Monoclinic TiCoAl5 from first principles

TiCoAl5 was modelled from TiCuAl5 (R3m; itself made from Al by substitution) by replacing Cu by Ni, then replacing Ni by Co.

Method
We optimised the atoms and lattice with plane-wave r2SCAN in VASP, keeping the symmetry. For comparison we relaxed it with the machine-learned potential PET-OMat-S and LAK (VASP).

Computing times, on virtual CPUs of a shared Intel Xeon server
Method | k-points | One run
r2SCAN (VASP) | 14×14×2 | 6.3 min on 2 CPUs
LAK (VASP) | 14×14×2 | 14 min on 8 CPUs
PET-OMat-S | n/a | under 1 s on 1 CPU
One run is the wall time to compute the 7-atom cell from scratch, at fixed geometry with those k-points, plus any analysis of its bands, orbitals and charges, which differs between methods.

The relaxed crystal lies within 0.1 Å of the higher symmetry R3m. In a test of crystals so near a higher symmetry, about one in twenty had stopped over 1 meV per atom short of its minimum. The properties listed below are for a state with no moment on Co. Optical values are for the mean permittivity over polarisations, from direct transitions, broadened by 0.1 eV or more, and lack excitons, local fields and phonons. They have a k-mesh of their own (22×22×4), which can leave them a few per cent off. Free electrons have Gaussian fillings of 0.2 eV here, and an assumed damping of 0.1 eV. In tests on known metals, the reflectance of orange or red light was typically 5 points off, but up to 30 in coloured ones such as copper and gold. In tests on known crystals, the index and extinction at 193 nm were typically 0.1 off, and at times 0.6. The density of states is a broadened average over interpolated bands, and can be 20% or more from the value at the Fermi level itself.

Properties
Formation energy (eV/atom): r2SCAN gives −0.046, PET-OMat-S gives −0.081, LAK gives 0.009
Volume per atom (Å³): r2SCAN gives 15.10, PET-OMat-S gives 15.43, LAK gives 15.27
Reflectance at 589 nm (%): r2SCAN gives 75.6
Refractive index at 589 nm: r2SCAN gives 2.86
Extinction coefficient at 193 nm: r2SCAN gives 2.36
Bulk modulus (GPa): PET-OMat-S gives 88
Density of states at E_F (states/eV per atom): r2SCAN gives 0.57, LAK gives 0.60

It has no band gap in r2SCAN, and the states at the Fermi level are mainly Co d and Ti d. RPA@r2SCAN in the program VASP has no result, as it didn't converge within the allowed steps.

Stability
At 0 K, PET-OMat-S finds no imaginary vibration in a supercell of 28 atoms.

Structure
data_TiCoAl5
_symmetry_space_group_name_H-M 'Cm'
_symmetry_Int_Tables_number 8
_cell_length_a 4.921
_cell_length_b 2.839
_cell_length_c 15.221
_cell_angle_alpha 90
_cell_angle_beta 96.15
_cell_angle_gamma 90
loop_
_atom_site_label
_atom_site_fract_x
_atom_site_fract_y
_atom_site_fract_z
Al1 0.0061 0 0.0218
Al2 0.2891 0 0.8693
Al3 0.5728 0 0.7186
Al4 0.856 0 0.5682
Al5 0.1397 0 0.4148
Ti1 0.4235 0 0.2637
Co1 0.7128 0 0.1434